Relaxed structures: KAgHfF6

In KAgHfF6, every K atom was replaced by Rb or Cs. Each began in the structure of KAgHfF6, and the atoms and the lattice relaxed within its symmetry.

KAgHfF6 (P312), relaxed in optB88-vdW (VASP):
{"group": "P312", "cell": {"a": 6.088, "c": 5.033}, "sites": [["Ag", "1d", "1/3", "2/3", 0.5], ["F", "6l", 0.3949, 0.0569, 0.7234], ["Hf", "1f", "2/3", "1/3", 0.5], ["K", "1a", 0, 0, 0]]}

KAgHfF6 (P312), relaxed in TPSSh (VASP):
{"group": "P312", "cell": {"a": 6.077, "c": 5.406}, "sites": [["Ag", "1d", "1/3", "2/3", 0.5], ["F", "6l", 0.3958, 0.0586, 0.7085], ["Hf", "1f", "2/3", "1/3", 0.5], ["K", "1a", 0, 0, 0]]}

KAgHfF6 (P312), relaxed in HSE06 (our DFT code):
{"group": "P312", "cell": {"a": 6.103, "c": 5.366}, "sites": [["Ag", "1d", "1/3", "2/3", 0.5], ["F", "6l", 0.3953, 0.0592, 0.7095], ["Hf", "1f", "2/3", "1/3", 0.5], ["K", "1a", 0, 0, 0]]}

KAgHfF6 (P312), relaxed in LDA (SIESTA):
{"group": "P312", "cell": {"a": 5.943, "c": 4.811}, "sites": [["Ag", "1d", "1/3", "2/3", 0.5], ["F", "6l", 0.3938, 0.0527, 0.73], ["Hf", "1f", "2/3", "1/3", 0.5], ["K", "1a", 0, 0, 0]]}

RbAgHfF6 (P312), relaxed in PBEsol (our DFT code):
{"group": "P312", "cell": {"a": 6.042, "c": 5.691}, "sites": [["Ag", "1d", "1/3", "2/3", 0.5], ["F", "6l", 0.3989, 0.0546, 0.7003], ["Hf", "1f", "2/3", "1/3", 0.5], ["Rb", "1a", 0, 0, 0]]}

RbAgHfF6 (P312), relaxed in optB88-vdW (VASP):
{"group": "P312", "cell": {"a": 6.156, "c": 5.311}, "sites": [["Ag", "1d", "1/3", "2/3", 0.5], ["F", "6l", 0.4038, 0.0564, 0.7131], ["Hf", "1f", "2/3", "1/3", 0.5], ["Rb", "1a", 0, 0, 0]]}

RbAgHfF6 (P312), relaxed in HSE06 (our DFT code):
{"group": "P312", "cell": {"a": 6.162, "c": 5.694}, "sites": [["Ag", "1d", "1/3", "2/3", 0.5], ["F", "6l", 0.4027, 0.0588, 0.6985], ["Hf", "1f", "2/3", "1/3", 0.5], ["Rb", "1a", 0, 0, 0]]}

RbAgHfF6 (P312), relaxed in LDA (SIESTA):
{"group": "P312", "cell": {"a": 5.989, "c": 5.143}, "sites": [["Ag", "1d", "1/3", "2/3", 0.5], ["F", "6l", 0.4025, 0.0518, 0.7173], ["Hf", "1f", "2/3", "1/3", 0.5], ["Rb", "1a", 0, 0, 0]]}

CsAgHfF6 (P312), relaxed in PBEsol (our DFT code) (doubtful: two programs disagree under PBEsol):
{"group": "P312", "cell": {"a": 6.099, "c": 6.07}, "sites": [["Ag", "1d", "1/3", "2/3", 0.5], ["Cs", "1a", 0, 0, 0], ["F", "6l", 0.4072, 0.0539, 0.6891], ["Hf", "1f", "2/3", "1/3", 0.5]]}

CsAgHfF6 (P312), relaxed in optB88-vdW (VASP):
{"group": "P312", "cell": {"a": 6.195, "c": 5.771}, "sites": [["Ag", "1d", "1/3", "2/3", 0.5], ["Cs", "1a", 0, 0, 0], ["F", "6l", 0.412, 0.0556, 0.6986], ["Hf", "1f", "2/3", "1/3", 0.5]]}

CsAgHfF6 (P312), relaxed in TPSSh (VASP):
{"group": "P312", "cell": {"a": 6.194, "c": 6.096}, "sites": [["Ag", "1d", "1/3", "2/3", 0.5], ["Cs", "1a", 0, 0, 0], ["F", "6l", 0.4114, 0.0576, 0.6871], ["Hf", "1f", "2/3", "1/3", 0.5]]}

CsAgHfF6 (P312), relaxed in HSE06 (our DFT code):
{"group": "P312", "cell": {"a": 6.217, "c": 6.118}, "sites": [["Ag", "1d", "1/3", "2/3", 0.5], ["Cs", "1a", 0, 0, 0], ["F", "6l", 0.4105, 0.0584, 0.6863], ["Hf", "1f", "2/3", "1/3", 0.5]]}

CsAgHfF6 (P312), relaxed in LDA (SIESTA):
{"group": "P312", "cell": {"a": 6.019, "c": 5.571}, "sites": [["Ag", "1d", "1/3", "2/3", 0.5], ["Cs", "1a", 0, 0, 0], ["F", "6l", 0.411, 0.0507, 0.7033], ["Hf", "1f", "2/3", "1/3", 0.5]]}

RbAgHfF6 (P312), held on the lattice of KAgHfF6, relaxed in r2SCAN (our DFT code):
{"group": "P312", "cell": {"a": 6.042, "c": 5.215}, "sites": [["Ag", "1d", "1/3", "2/3", 0.5], ["F", "6l", 0.4024, 0.0525, 0.7171], ["Hf", "1f", "2/3", "1/3", 0.5], ["Rb", "1a", 0, 0, 0]]}

RbAgHfF6 (P312), held on the lattice of KAgHfF6, relaxed in PBEsol (our DFT code):
{"group": "P312", "cell": {"a": 5.985, "c": 5.379}, "sites": [["Ag", "1d", "1/3", "2/3", 0.5], ["F", "6l", 0.3987, 0.0521, 0.7119], ["Hf", "1f", "2/3", "1/3", 0.5], ["Rb", "1a", 0, 0, 0]]}

RbAgHfF6 (P312), held on the lattice of KAgHfF6, relaxed in optB88-vdW (VASP):
{"group": "P312", "cell": {"a": 6.088, "c": 5.034}, "sites": [["Ag", "1d", "1/3", "2/3", 0.5], ["F", "6l", 0.4045, 0.0532, 0.7252], ["Hf", "1f", "2/3", "1/3", 0.5], ["Rb", "1a", 0, 0, 0]]}

RbAgHfF6 (P312), held on the lattice of KAgHfF6, relaxed in HSE06 (our DFT code):
{"group": "P312", "cell": {"a": 6.103, "c": 5.367}, "sites": [["Ag", "1d", "1/3", "2/3", 0.5], ["F", "6l", 0.4018, 0.0561, 0.7099], ["Hf", "1f", "2/3", "1/3", 0.5], ["Rb", "1a", 0, 0, 0]]}

RbAgHfF6 (P312), held on the lattice of KAgHfF6, relaxed in LDA (SIESTA):
{"group": "P312", "cell": {"a": 5.943, "c": 4.813}, "sites": [["Ag", "1d", "1/3", "2/3", 0.5], ["F", "6l", 0.4053, 0.0488, 0.7329], ["Hf", "1f", "2/3", "1/3", 0.5], ["Rb", "1a", 0, 0, 0]]}
